Relaxed structures: Al3B3N4P2

In Al3B3N4P2, every Al atom was replaced by Ga or In. Each began in the structure of Al3B3N4P2, and the atoms and the lattice relaxed within its symmetry.

Al3B3N4P2 (P3m1), unstable to distortion according to a learned potential, relaxed in rev-vdW-DF2 (VASP):
{"group": "P3m1", "cell": {"a": 2.944, "c": 21.28}, "sites": [["Al", "1b", "1/3", "2/3", 0.1446], ["Al", "1b", "1/3", "2/3", 0.7364], ["Al", "1b", "1/3", "2/3", 0.9081], ["B", "1b", "1/3", "2/3", 0.245], ["B", "1b", "1/3", "2/3", 0.42], ["B", "1b", "1/3", "2/3", 0.5743], ["N", "1a", 0, 0, 0.4202], ["N", "1a", 0, 0, 0.7364], ["N", "1c", "2/3", "1/3", 0.5743], ["N", "1c", "2/3", "1/3", 0.9067], ["P", "1a", 0, 0, 0.0618], ["P", "1c", "2/3", "1/3", 0.2723]]}

Ga3B3N4P2 (P3m1), held on the lattice of Al3B3N4P2, relaxed in rev-vdW-DF2 (VASP):
{"group": "P3m1", "cell": {"a": 2.946, "c": 21.191}, "sites": [["B", "1b", "1/3", "2/3", 0.2409], ["B", "1b", "1/3", "2/3", 0.4314], ["B", "1b", "1/3", "2/3", 0.5825], ["Ga", "1b", "1/3", "2/3", 0.1395], ["Ga", "1b", "1/3", "2/3", 0.7484], ["Ga", "1b", "1/3", "2/3", 0.9061], ["N", "1a", 0, 0, 0.4312], ["N", "1a", 0, 0, 0.7299], ["N", "1c", "2/3", "1/3", 0.5823], ["N", "1c", "2/3", "1/3", 0.8834], ["P", "1a", 0, 0, 0.0452], ["P", "1c", "2/3", "1/3", 0.2793]]}
